Relaxed structures: CaCl2

In CaCl2, every Ca atom was replaced by Mg or Sr. Each began in the structure of CaCl2, and the atoms and the lattice relaxed within its symmetry.

CaCl2 (Pnnm), relaxed in LDA (VASP):
{"group": "Pnnm", "cell": {"a": 6.027, "b": 6.314, "c": 4.05}, "sites": [["Ca", "2a", 0, 0, 0], ["Cl", "4g", 0.2432, 0.8468, 0.5]]}

CaCl2 (Pnnm), relaxed in r2SCAN+D3(BJ)-ATM (our DFT code):
{"group": "Pnnm", "cell": {"a": 6.177, "b": 6.466, "c": 4.132}, "sites": [["Ca", "2a", 0, 0, 0], ["Cl", "4g", 0.2352, 0.8387, 0.5]]}

CaCl2 (Pnnm), relaxed in vdW-DF-C09 (SIESTA):
{"group": "Pnnm", "cell": {"a": 6.034, "b": 6.451, "c": 4.116}, "sites": [["Ca", "2a", 0, 0, 0], ["Cl", "4g", 0.2478, 0.8505, 0.5]]}

MgCl2 (Pnnm), relaxed in r2SCAN (our DFT code):
{"group": "Pnnm", "cell": {"a": 5.806, "b": 6.055, "c": 3.703}, "sites": [["Cl", "4g", 0.2227, 0.8276, 0.5], ["Mg", "2a", 0, 0, 0]]}

MgCl2 (Pnnm), relaxed in LDA (VASP):
{"group": "Pnnm", "cell": {"a": 5.624, "b": 5.95, "c": 3.638}, "sites": [["Cl", "4g", 0.2347, 0.8362, 0.5], ["Mg", "2a", 0, 0, 0]]}

MgCl2 (Pnnm), relaxed in r2SCAN+D3(BJ)-ATM (our DFT code):
{"group": "Pnnm", "cell": {"a": 5.75, "b": 6.033, "c": 3.688}, "sites": [["Cl", "4g", 0.2276, 0.8308, 0.5], ["Mg", "2a", 0, 0, 0]]}

MgCl2 (Pnnm), relaxed in vdW-DF-C09 (SIESTA):
{"group": "Pnnm", "cell": {"a": 5.682, "b": 6.08, "c": 3.712}, "sites": [["Cl", "4g", 0.2422, 0.8435, 0.5], ["Mg", "2a", 0, 0, 0]]}

SrCl2 (Pnnm), relaxed in r2SCAN (our DFT code):
{"group": "Pnnm", "cell": {"a": 6.607, "b": 6.681, "c": 4.474}, "sites": [["Cl", "4g", 0.2312, 0.8426, 0.5], ["Sr", "2a", 0, 0, 0]]}

SrCl2 (Pnnm), relaxed in r2SCAN+D3(BJ)-ATM (our DFT code):
{"group": "Pnnm", "cell": {"a": 6.509, "b": 6.612, "c": 4.462}, "sites": [["Cl", "4g", 0.1431, 0.7588, 0.5], ["Sr", "2a", 0, 0, 0]]}

SrCl2 (Pnnm), held on the lattice of CaCl2, relaxed in r2SCAN (our DFT code):
{"group": "Pnnm", "cell": {"a": 6.25, "b": 6.489, "c": 4.155}, "sites": [["Cl", "4g", 0.2321, 0.3697, 0], ["Sr", "2a", 0, 0, 0]]}

SrCl2 (Pnnm), held on the lattice of CaCl2, relaxed in PBEsol (our DFT code):
{"group": "Pnnm", "cell": {"a": 6.279, "b": 6.392, "c": 4.133}, "sites": [["Cl", "4g", 0.2323, 0.3735, 0], ["Sr", "2a", 0, 0, 0]]}

SrCl2 (Pnnm), held on the lattice of CaCl2, relaxed in r2SCAN+D3(BJ)-ATM (our DFT code):
{"group": "Pnnm", "cell": {"a": 6.176, "b": 6.468, "c": 4.131}, "sites": [["Cl", "4g", 0.23, 0.3704, 0], ["Sr", "2a", 0, 0, 0]]}

SrCl2 (Pnnm), held on the lattice of CaCl2, relaxed in vdW-DF-C09 (SIESTA):
{"group": "Pnnm", "cell": {"a": 6.036, "b": 6.448, "c": 4.117}, "sites": [["Cl", "4g", 0.2254, 0.3736, 0], ["Sr", "2a", 0, 0, 0]]}
